Crystal record: TaWAs2 (Pmc21)

TaWAs2 was built from WP (Pnma) by replacing P by As, then making a 1 + 1 superlattice of W and Ta (010) planes.

We optimised the atoms and lattice with plane-wave r2SCAN in our DFT code, keeping the symmetry. For comparison we relaxed it with the hybrid HSE06 (our DFT code), PBEsol (our DFT code) and the machine-learned potential PET-OMat-S.

Computing times, on virtual CPUs of a shared AMD EPYC server
Method | k-points | One run
r2SCAN (our DFT code) | 11×6×6 | 2.7 min on 1 CPU
r2SCAN (VASP) | 11×6×6 | not given
PBEsol (our DFT code) | 11×6×6 | 1.7 min on 1 CPU
MS-PBEl (VASP) | 11×6×6 | not given
rSCAN (VASP) | 11×6×6 | not given
HSE06 (our DFT code) | 10×6×6 | 2.4 min on 8 CPUs
PET-OMat-S | n/a | under 1 s on 1 CPU
One run is the wall time to compute the 8-atom cell from scratch, at fixed geometry with those k-points, plus any analysis of its bands, orbitals and charges, which differs between methods.

HSE06 tends to make a metal's bands too wide and its moments too large, so a GGA is often nearer to measurement. The density of states is a broadened average over interpolated bands, and can be 20% or more from the value at the Fermi level itself.

The crystal is orthorhombic (Pmc21). Its primitive cell in POSCAR format:
TaWAs2
1.0
0 0 -3.4877
0 -6.1792 0
-6.3465 0 0
As Ta W
4 2 2
Direct
0.75 0.3064 0.9206
0.25 0.6893 0.0678
0.25 0.1893 0.4322
0.75 0.8064 0.5794
0.75 0.489 0.3219
0.75 0.989 0.1781
0.25 0.5153 0.6783
0.25 0.0153 0.8217

Method | Formation energy (eV/atom) | Volume per atom (Å³) | Bulk modulus (GPa) | Density of states within 0.4 eV of E_F (states/eV per atom)
r2SCAN | −0.302 | 17.10 | n/a | 0.37
HSE06 | −0.353 | 16.88 | n/a | 0.30
PBEsol | −0.292 | 16.70 | n/a | 0.43
PET-OMat-S | −0.207 | 17.29 | 161 | n/a

It has no band gap in r2SCAN, and the states at the Fermi level are mainly W d and Ta d. It has none in HSE06 either.

At 0 K, PET-OMat-S finds no imaginary vibration in a supercell of 16 atoms.